Relaxed structures: ZrIrRhIn

In ZrIrRhIn, one Ir atom in 8 was replaced by Co, Ni or Cu. All runs used one cell of 32 atoms, in which the atoms and the lattice relaxed.

ZrIrRhIn (I-4m2), relaxed in PBEsol:
{"group": "I-4m2", "cell": {"a": 4.311, "c": 7.177}, "sites": [["In", "2b", 0, 0, 0.5], ["Ir", "2d", 0, 0.5, 0.75], ["Rh", "2c", 0, 0.5, 0.25], ["Zr", "2a", 0, 0, 0]]}

ZrIrRhIn (I-4m2), relaxed in HSE06:
{"group": "I-4m2", "cell": {"a": 4.341, "c": 7.143}, "sites": [["In", "2b", 0, 0, 0.5], ["Ir", "2d", 0, 0.5, 0.75], ["Rh", "2c", 0, 0.5, 0.25], ["Zr", "2a", 0, 0, 0]]}

ZrIrRhIn (I-4m2), relaxed in HSE12s:
{"group": "I-4m2", "cell": {"a": 4.338, "c": 7.115}, "sites": [["In", "2b", 0, 0, 0.5], ["Ir", "2d", 0, 0.5, 0.75], ["Rh", "2c", 0, 0.5, 0.25], ["Zr", "2a", 0, 0, 0]]}

Co substituting for Ir in ZrIrRhIn (I-4m2), 1 in 8, relaxed in r2SCAN:
{"group": "I-4m2", "cell": {"a": 8.697, "c": 14.282}, "sites": [["Co", "2d", 0, 0.5, 0.75], ["In", "8i", 0, 0.25, 0.1247], ["In", "8i", 0, 0.2538, 0.6275], ["Ir", "2c", 0, 0.5, 0.25], ["Ir", "4e", 0, 0, 0.2503], ["Ir", "8g", 0.2496, 0.2496, 0.5], ["Rh", "2a", 0, 0, 0], ["Rh", "2b", 0, 0, 0.5], ["Rh", "4f", 0, 0.5, 0.501], ["Rh", "8h", 0.2495, 0.2505, 0.75], ["Zr", "8i", 0, 0.249, 0.3755], ["Zr", "8i", 0, 0.2511, 0.8738]]}

Co substituting for Ir in ZrIrRhIn (I-4m2), 1 in 8, relaxed in PBEsol:
{"group": "I-4m2", "cell": {"a": 8.621, "c": 14.268}, "sites": [["Co", "2d", 0, 0.5, 0.75], ["In", "8i", 0, 0.2499, 0.1246], ["In", "8i", 0, 0.2539, 0.6276], ["Ir", "2c", 0, 0.5, 0.25], ["Ir", "4e", 0, 0, 0.2502], ["Ir", "8g", 0.2496, 0.2496, 0.5], ["Rh", "2a", 0, 0, 0], ["Rh", "2b", 0, 0, 0.5], ["Rh", "4f", 0, 0.5, 0.5008], ["Rh", "8h", 0.25, 0.25, 0.75], ["Zr", "8i", 0, 0.249, 0.3755], ["Zr", "8i", 0, 0.2514, 0.8736]]}

Co substituting for Ir in ZrIrRhIn (I-4m2), 1 in 8, relaxed in HSE06:
{"group": "I-4m2", "cell": {"a": 8.677, "c": 14.212}, "sites": [["Co", "2d", 0, 0.5, 0.75], ["In", "8i", 0, 0.2501, 0.125], ["In", "8i", 0, 0.2534, 0.6271], ["Ir", "2c", 0, 0.5, 0.25], ["Ir", "4e", 0, 0, 0.2502], ["Ir", "8g", 0.2497, 0.2497, 0.5], ["Rh", "2a", 0, 0, 0], ["Rh", "2b", 0, 0, 0.5], ["Rh", "4f", 0, 0.5, 0.5005], ["Rh", "8h", 0.2492, 0.2508, 0.75], ["Zr", "8i", 0, 0.2489, 0.3754], ["Zr", "8i", 0, 0.251, 0.874]]}

Co substituting for Ir in ZrIrRhIn (I-4m2), 1 in 8, relaxed in HSE12s:
{"group": "I-4m2", "cell": {"a": 8.686, "c": 14.127}, "sites": [["Co", "2d", 0, 0.5, 0.75], ["In", "8i", 0, 0.2504, 0.1252], ["In", "8i", 0, 0.2533, 0.627], ["Ir", "2c", 0, 0.5, 0.25], ["Ir", "4e", 0, 0, 0.2503], ["Ir", "8g", 0.2497, 0.2497, 0.5], ["Rh", "2a", 0, 0, 0], ["Rh", "2b", 0, 0, 0.5], ["Rh", "4f", 0, 0.5, 0.5003], ["Rh", "8h", 0.249, 0.251, 0.75], ["Zr", "8i", 0, 0.2489, 0.3752], ["Zr", "8i", 0, 0.2502, 0.8743]]}

Ni substituting for Ir in ZrIrRhIn (I-4m2), 1 in 8, relaxed in r2SCAN:
{"group": "I-4m2", "cell": {"a": 8.684, "c": 14.351}, "sites": [["In", "8i", 0, 0.2507, 0.125], ["In", "8i", 0, 0.2536, 0.6268], ["Ir", "2c", 0, 0.5, 0.25], ["Ir", "4e", 0, 0, 0.2502], ["Ir", "8g", 0.2496, 0.2496, 0.5], ["Ni", "2d", 0, 0.5, 0.75], ["Rh", "2a", 0, 0, 0], ["Rh", "2b", 0, 0, 0.5], ["Rh", "4f", 0, 0.5, 0.5006], ["Rh", "8h", 0.2489, 0.2511, 0.75], ["Zr", "8i", 0, 0.2484, 0.3751], ["Zr", "8i", 0, 0.2495, 0.8753]]}

Ni substituting for Ir in ZrIrRhIn (I-4m2), 1 in 8, relaxed in PBEsol:
{"group": "I-4m2", "cell": {"a": 8.601, "c": 14.355}, "sites": [["In", "8i", 0, 0.2506, 0.1249], ["In", "8i", 0, 0.2537, 0.6269], ["Ir", "2c", 0, 0.5, 0.25], ["Ir", "4e", 0, 0, 0.2502], ["Ir", "8g", 0.2496, 0.2496, 0.5], ["Ni", "2d", 0, 0.5, 0.75], ["Rh", "2a", 0, 0, 0], ["Rh", "2b", 0, 0, 0.5], ["Rh", "4f", 0, 0.5, 0.5006], ["Rh", "8h", 0.2492, 0.2508, 0.75], ["Zr", "8i", 0, 0.2485, 0.3751], ["Zr", "8i", 0, 0.2496, 0.8751]]}

Ni substituting for Ir in ZrIrRhIn (I-4m2), 1 in 8, relaxed in HSE06:
{"group": "I-4m2", "cell": {"a": 8.662, "c": 14.291}, "sites": [["In", "8i", 0, 0.2507, 0.1251], ["In", "8i", 0, 0.2531, 0.6264], ["Ir", "2c", 0, 0.5, 0.25], ["Ir", "4e", 0, 0, 0.25], ["Ir", "8g", 0.2497, 0.2497, 0.5], ["Ni", "2d", 0, 0.5, 0.75], ["Rh", "2a", 0, 0, 0], ["Rh", "2b", 0, 0, 0.5], ["Rh", "4f", 0, 0.5, 0.5003], ["Rh", "8h", 0.2487, 0.2513, 0.75], ["Zr", "8i", 0, 0.2482, 0.3749], ["Zr", "8i", 0, 0.2491, 0.8756]]}

Ni substituting for Ir in ZrIrRhIn (I-4m2), 1 in 8, relaxed in HSE12s:
{"group": "I-4m2", "cell": {"a": 8.654, "c": 14.24}, "sites": [["In", "8i", 0, 0.2508, 0.1251], ["In", "8i", 0, 0.2529, 0.6263], ["Ir", "2c", 0, 0.5, 0.25], ["Ir", "4e", 0, 0, 0.25], ["Ir", "8g", 0.2498, 0.2498, 0.5], ["Ni", "2d", 0, 0.5, 0.75], ["Rh", "2a", 0, 0, 0], ["Rh", "2b", 0, 0, 0.5], ["Rh", "4f", 0, 0.5, 0.5005], ["Rh", "8h", 0.2487, 0.2513, 0.75], ["Zr", "8i", 0, 0.2482, 0.3749], ["Zr", "8i", 0, 0.249, 0.8756]]}

Cu substituting for Ir in ZrIrRhIn (I-4m2), 1 in 8, relaxed in r2SCAN:
{"group": "I-4m2", "cell": {"a": 8.737, "c": 14.24}, "sites": [["Cu", "2d", 0, 0.5, 0.75], ["In", "8i", 0, 0.2516, 0.1253], ["In", "8i", 0, 0.2532, 0.627], ["Ir", "2c", 0, 0.5, 0.25], ["Ir", "4e", 0, 0, 0.2506], ["Ir", "8g", 0.2497, 0.2497, 0.5], ["Rh", "2a", 0, 0, 0], ["Rh", "2b", 0, 0, 0.5], ["Rh", "4f", 0, 0.5, 0.5015], ["Rh", "8h", 0.2499, 0.2501, 0.25], ["Zr", "8i", 0, 0.2469, 0.8759], ["Zr", "8i", 0, 0.2489, 0.3748]]}

Cu substituting for Ir in ZrIrRhIn (I-4m2), 1 in 8, relaxed in PBEsol:
{"group": "I-4m2", "cell": {"a": 8.638, "c": 14.292}, "sites": [["Cu", "2d", 0, 0.5, 0.75], ["In", "8i", 0, 0.2516, 0.1251], ["In", "8i", 0, 0.2532, 0.6269], ["Ir", "2c", 0, 0.5, 0.25], ["Ir", "4e", 0, 0, 0.2505], ["Ir", "8g", 0.2497, 0.2497, 0.5], ["Rh", "2a", 0, 0, 0], ["Rh", "2b", 0, 0, 0.5], ["Rh", "4f", 0, 0.5, 0.5015], ["Rh", "8h", 0.2498, 0.2502, 0.25], ["Zr", "8i", 0, 0.247, 0.876], ["Zr", "8i", 0, 0.2489, 0.3749]]}

Cu substituting for Ir in ZrIrRhIn (I-4m2), 1 in 8, relaxed in HSE06:
{"group": "I-4m2", "cell": {"a": 8.724, "c": 14.162}, "sites": [["Cu", "2d", 0, 0.5, 0.75], ["In", "8i", 0, 0.2519, 0.1254], ["In", "8i", 0, 0.2529, 0.6269], ["Ir", "2c", 0, 0.5, 0.25], ["Ir", "4e", 0, 0, 0.2504], ["Ir", "8g", 0.2497, 0.2497, 0.5], ["Rh", "2a", 0, 0, 0], ["Rh", "2b", 0, 0, 0.5], ["Rh", "4f", 0, 0.5, 0.5012], ["Rh", "8h", 0.2493, 0.2507, 0.25], ["Zr", "8i", 0, 0.2462, 0.8761], ["Zr", "8i", 0, 0.2487, 0.3746]]}

Cu substituting for Ir in ZrIrRhIn (I-4m2), 1 in 8, relaxed in HSE12s:
{"group": "I-4m2", "cell": {"a": 8.717, "c": 14.113}, "sites": [["Cu", "2d", 0, 0.5, 0.75], ["In", "8i", 0, 0.252, 0.1254], ["In", "8i", 0, 0.2528, 0.6269], ["Ir", "2c", 0, 0.5, 0.25], ["Ir", "4e", 0, 0, 0.2504], ["Ir", "8g", 0.2498, 0.2498, 0.5], ["Rh", "2a", 0, 0, 0], ["Rh", "2b", 0, 0, 0.5], ["Rh", "4f", 0, 0.5, 0.5013], ["Rh", "8h", 0.2492, 0.2508, 0.25], ["Zr", "8i", 0, 0.246, 0.8762], ["Zr", "8i", 0, 0.2488, 0.3746]]}
